EuLaPd2As2 (P-3m1)

EuLaPd2As2 was derived from BaLaPd2As2 (P-3m1) by replacing Ba by Eu.

Structure relaxed by PBEsol in the program VASP. Also run on that structure: PBEsol+SOC (VASP). Relaxed separately: the machine-learned potential PET-OMat-S.

Computing times, on virtual CPUs of a shared Intel Xeon server
Method | k-points | One run
PBEsol (VASP) | 11×11×5 | 2.7 min on 8 CPUs
PBEsol+SOC (VASP) | 11×11×5 | 12 min on 16 CPUs
PET-OMat-S | n/a | under 1 s on 1 CPU
One run is the wall time to compute the 6-atom cell from scratch, at fixed geometry with those k-points, plus any analysis of its bands, orbitals and charges, which differs between methods.

PBEsol: Without U the 4f levels lie too near the Fermi level. PBEsol+SOC: Without U the 4f levels lie too near the Fermi level; the spins' axis needn't be the easy one; such a functional's orbital moments tend to be too small, by 30 to 50% in metallic Fe and Co and several times over in CoO; the orbital moments and any gap depend on which of an open shell's states the run finds, which needn't be the lowest. The density of states is a broadened average over interpolated bands, and can be 20% or more from the value at the Fermi level itself. The spins were started parallel, and another order may lie lower.

The crystal is trigonal (P-3m1). Its primitive cell in extended XYZ format, in Å:
6
Lattice="4.3106 0 0 -2.1553 3.7331 0 0 0 7.988" pbc="T T T"
As 0 2.489 5.974
As 2.155 1.244 2.014
Pd 0 2.489 1.948
Pd 2.155 1.244 6.04
Eu 0 0 0
La 0 0 3.994

Property | PBEsol | PBEsol+SOC | PET-OMat-S
Formation energy (eV/atom) | −1.182 | n/a | −1.164
Spin moment per atom (μB) | 1.11 | 1.10 | n/a
Volume per atom (Å³) | 21.42 | n/a | 22.61
Bulk modulus (GPa) | n/a | n/a | 78
Density of states at E_F (states/eV per atom) | 1.75 | 1.33 | n/a

It has no band gap in PBEsol, and the states at the Fermi level are mainly Eu f. r2SCAN-L in the program VASP has no result, as it failed a test of convergence. The hybrid HSE06 in the program VASP has no result, as it failed a test of convergence.

At 0 K, PET-OMat-S finds no imaginary vibration in a supercell of 24 atoms.